Relaxed structures: InAl3As4

The Al and In atoms of InAl3As4 were arranged in different patterns on the sites that they share. All patterns used one cell of 16 atoms with 8 of these sites, and the atoms and the lattice relaxed.

InAl3As4 (Fmmm), relaxed in PBEsol (VASP):
{"group": "Fmmm", "cell": {"a": 7.585, "b": 7.602, "c": 10.751}, "sites": [["Al", "4b", 0, 0, 0.5], ["Al", "8f", 0.25, 0.25, 0.25], ["As", "8e", 0.25, 0.25, 0], ["As", "8i", 0, 0, 0.2623], ["In", "4a", 0, 0, 0]]}

InAl3As4 (Pmmm), relaxed in PBEsol (VASP):
{"group": "Pmmm", "cell": {"a": 3.795, "b": 5.38, "c": 7.581}, "sites": [["Al", "1a", 0, 0, 0], ["Al", "2t", 0.5, 0.5, 0.2469], ["As", "1e", 0, 0.5, 0], ["As", "1g", 0, 0.5, 0.5], ["As", "2s", 0.5, 0, 0.228], ["In", "1c", 0, 0, 0.5]]}

InAl3As4 (Cmmm), relaxed in PBEsol (VASP):
{"group": "Cmmm", "cell": {"a": 7.571, "b": 10.743, "c": 3.797}, "sites": [["Al", "2b", 0, 0.5, 0], ["Al", "4f", 0.25, 0.25, 0.5], ["As", "4h", 0.2317, 0.5, 0.5], ["As", "4i", 0, 0.2579, 0], ["In", "2a", 0, 0, 0]]}

InAl3As4 (P2/c), relaxed in PBEsol (VASP):
{"group": "P2/c", "cell": {"a": 6.564, "b": 7.598, "c": 6.573, "beta": 109.6}, "sites": [["Al", "2e", 0, 0.1164, 0.25], ["Al", "2e", 0, 0.3827, 0.75], ["Al", "2f", 0.5, 0.1181, 0.75], ["As", "4g", 0.2296, 0.3572, 0.5027], ["As", "4g", 0.2451, 0.1207, 0.9906], ["In", "2f", 0.5, 0.382, 0.25]]}
